Relaxed structures: ZrTi4Co

In ZrTi4Co, one Zr atom in 4 was replaced by Hf, Ta or W. All runs used one cell of 24 atoms, in which the atoms and the lattice relaxed.

ZrTi4Co (P4/mmm), spin-polarized, relaxed in PBEsol:
{"group": "P4/mmm", "cell": {"a": 2.95, "c": 11.127}, "sites": [["Co", "1d", 0.5, 0.5, 0.5], ["Ti", "2g", 0, 0, 0.3674], ["Ti", "2h", 0.5, 0.5, 0.2017], ["Zr", "1a", 0, 0, 0]]}

Hf substituting for Zr in ZrTi4Co (P4/mmm), 1 in 4, spin-polarized, relaxed in PBEsol:
{"group": "I4/mmm", "cell": {"a": 5.906, "c": 22.176}, "sites": [["Co", "8f", 0.25, 0.25, 0.25], ["Hf", "2a", 0, 0, 0], ["Ti", "4e", 0, 0, 0.184], ["Ti", "4e", 0, 0, 0.3168], ["Ti", "8g", 0, 0.5, 0.1836], ["Ti", "16m", 0.2487, 0.2487, 0.1004], ["Zr", "2b", 0, 0, 0.5], ["Zr", "4c", 0, 0.5, 0]]}

Hf substituting for Zr in ZrTi4Co (P4/mmm), 1 in 4, spin-polarized, relaxed in r2SCAN (doubtful):
{"group": "I4/mmm", "cell": {"a": 5.977, "c": 22.582}, "sites": [["Co", "8f", 0.25, 0.25, 0.25], ["Hf", "2a", 0, 0, 0], ["Ti", "4e", 0, 0, 0.1841], ["Ti", "4e", 0, 0, 0.3166], ["Ti", "8g", 0, 0.5, 0.1837], ["Ti", "16m", 0.2487, 0.2487, 0.1008], ["Zr", "2b", 0, 0, 0.5], ["Zr", "4c", 0, 0.5, 0]]}

Hf substituting for Zr in ZrTi4Co (P4/mmm), 1 in 4, spin-polarized, relaxed in HSE06:
{"group": "I4/mmm", "cell": {"a": 6.004, "c": 22.648}, "sites": [["Co", "8f", 0.25, 0.25, 0.25], ["Hf", "2a", 0, 0, 0], ["Ti", "4e", 0, 0, 0.1831], ["Ti", "4e", 0, 0, 0.3173], ["Ti", "8g", 0, 0.5, 0.1829], ["Ti", "16m", 0.2492, 0.2492, 0.1007], ["Zr", "2b", 0, 0, 0.5], ["Zr", "4c", 0, 0.5, 0]]}

Ta substituting for Zr in ZrTi4Co (P4/mmm), 1 in 4, spin-polarized, relaxed in PBEsol:
{"group": "I4/mmm", "cell": {"a": 5.899, "c": 21.992}, "sites": [["Co", "8f", 0.25, 0.25, 0.25], ["Ta", "2a", 0, 0, 0], ["Ti", "4e", 0, 0, 0.1841], ["Ti", "4e", 0, 0, 0.318], ["Ti", "8g", 0, 0.5, 0.183], ["Ti", "16m", 0.2464, 0.2464, 0.0989], ["Zr", "2b", 0, 0, 0.5], ["Zr", "4c", 0, 0.5, 0]]}

Ta substituting for Zr in ZrTi4Co (P4/mmm), 1 in 4, spin-polarized, relaxed in r2SCAN (doubtful):
{"group": "I4/mmm", "cell": {"a": 5.976, "c": 22.339}, "sites": [["Co", "8f", 0.25, 0.25, 0.25], ["Ta", "2a", 0, 0, 0], ["Ti", "4e", 0, 0, 0.1841], ["Ti", "4e", 0, 0, 0.3178], ["Ti", "8g", 0, 0.5, 0.183], ["Ti", "16m", 0.2465, 0.2465, 0.0991], ["Zr", "2b", 0, 0, 0.5], ["Zr", "4c", 0, 0.5, 0]]}

Ta substituting for Zr in ZrTi4Co (P4/mmm), 1 in 4, spin-polarized, relaxed in HSE06:
{"group": "I4/mmm", "cell": {"a": 6.008, "c": 22.359}, "sites": [["Co", "8f", 0.25, 0.25, 0.25], ["Ta", "2a", 0, 0, 0], ["Ti", "4e", 0, 0, 0.1832], ["Ti", "4e", 0, 0, 0.3184], ["Ti", "8g", 0, 0.5, 0.1821], ["Ti", "16m", 0.2465, 0.2465, 0.0987], ["Zr", "2b", 0, 0, 0.5], ["Zr", "4c", 0, 0.5, 0]]}

W substituting for Zr in ZrTi4Co (P4/mmm), 1 in 4, spin-polarized, relaxed in PBEsol:
{"group": "I4/mmm", "cell": {"a": 5.889, "c": 21.876}, "sites": [["Co", "8f", 0.25, 0.25, 0.25], ["Ti", "4e", 0, 0, 0.1845], ["Ti", "4e", 0, 0, 0.319], ["Ti", "8g", 0, 0.5, 0.1824], ["Ti", "16m", 0.2447, 0.2447, 0.098], ["W", "2a", 0, 0, 0], ["Zr", "2b", 0, 0, 0.5], ["Zr", "4c", 0, 0.5, 0]]}

W substituting for Zr in ZrTi4Co (P4/mmm), 1 in 4, spin-polarized, relaxed in r2SCAN (doubtful):
{"group": "I4/mmm", "cell": {"a": 5.961, "c": 22.237}, "sites": [["Co", "8f", 0.25, 0.25, 0.25], ["Ti", "4e", 0, 0, 0.1844], ["Ti", "4e", 0, 0, 0.3187], ["Ti", "8g", 0, 0.5, 0.1824], ["Ti", "16m", 0.2456, 0.2456, 0.0981], ["W", "2a", 0, 0, 0], ["Zr", "2b", 0, 0, 0.5], ["Zr", "4c", 0, 0.5, 0]]}

W substituting for Zr in ZrTi4Co (P4/mmm), 1 in 4, spin-polarized, relaxed in HSE06 (doubtful):
{"group": "I4/mmm", "cell": {"a": 5.976, "c": 22.355}, "sites": [["Co", "8f", 0.25, 0.25, 0.25], ["Ti", "4e", 0, 0, 0.1833], ["Ti", "4e", 0, 0, 0.319], ["Ti", "8g", 0, 0.5, 0.1814], ["Ti", "16m", 0.2467, 0.2467, 0.0977], ["W", "2a", 0, 0, 0], ["Zr", "2b", 0, 0, 0.5], ["Zr", "4c", 0, 0.5, 0]]}
